Relaxed structures: SnO2

In SnO2, a fraction x of the Sn atoms was replaced by Zr. Every composition used one cell of 12 atoms with 4 of these sites, and the atoms and the lattice relaxed.

ZrSn3O8 (Immm), relaxed in r2SCAN (VASP):
{"group": "Immm", "cell": {"a": 6.448, "b": 6.767, "c": 6.802}, "sites": [["O", "4i", 0, 0, 0.3066], ["O", "4j", 0, 0.5, 0.1935], ["O", "8n", 0.2467, 0.3044, 0.5], ["Sn", "2b", 0, 0.5, 0.5], ["Sn", "4f", 0.2482, 0, 0.5], ["Zr", "2a", 0, 0, 0]]}

ZrSn3O8 (Immm), relaxed in LDA (GPAW):
{"group": "Immm", "cell": {"a": 6.378, "b": 6.682, "c": 6.715}, "sites": [["O", "4i", 0, 0, 0.3062], ["O", "4j", 0, 0.5, 0.1936], ["O", "8n", 0.2476, 0.3047, 0.5], ["Sn", "2b", 0, 0.5, 0.5], ["Sn", "4f", 0.248, 0, 0.5], ["Zr", "2a", 0, 0, 0]]}

ZrSnO4 (I41md), relaxed in r2SCAN (VASP):
{"group": "I4_1md", "cell": {"a": 6.814, "c": 6.492}, "sites": [["O", "8b", 0, 0.1944, 0.0036], ["O", "8b", 0, 0.1951, 0.4963], ["Sn", "4a", 0, 0, 0.2484], ["Zr", "4a", 0, 0, 0.7518]]}

ZrSnO4 (I41md), relaxed in LDA (GPAW):
{"group": "I4_1md", "cell": {"a": 6.721, "c": 6.412}, "sites": [["O", "8b", 0, 0.1946, 0.0027], ["O", "8b", 0, 0.1951, 0.4971], ["Sn", "4a", 0, 0, 0.2482], ["Zr", "4a", 0, 0, 0.7521]]}

Zr3SnO8 (Immm), relaxed in r2SCAN (VASP):
{"group": "Immm", "cell": {"a": 6.499, "b": 6.836, "c": 6.876}, "sites": [["O", "4g", 0, 0.1946, 0], ["O", "4h", 0, 0.3037, 0.5], ["O", "8m", 0.2461, 0, 0.3062], ["Sn", "2c", 0, 0, 0.5], ["Zr", "2d", 0, 0.5, 0], ["Zr", "4e", 0.2487, 0, 0]]}

Zr3SnO8 (Immm), relaxed in LDA (GPAW):
{"group": "Immm", "cell": {"a": 6.404, "b": 6.736, "c": 6.78}, "sites": [["O", "4g", 0, 0.1944, 0], ["O", "4h", 0, 0.3041, 0.5], ["O", "8m", 0.2468, 0, 0.3056], ["Sn", "2c", 0, 0, 0.5], ["Zr", "2d", 0, 0.5, 0], ["Zr", "4e", 0.2486, 0, 0]]}

ZrO2 (P42/mnm), relaxed in LDA (GPAW):
{"group": "P4_2/mnm", "cell": {"a": 4.793, "c": 3.209}, "sites": [["O", "4f", 0.1944, 0.8056, 0.5], ["Zr", "2a", 0, 0, 0]]}
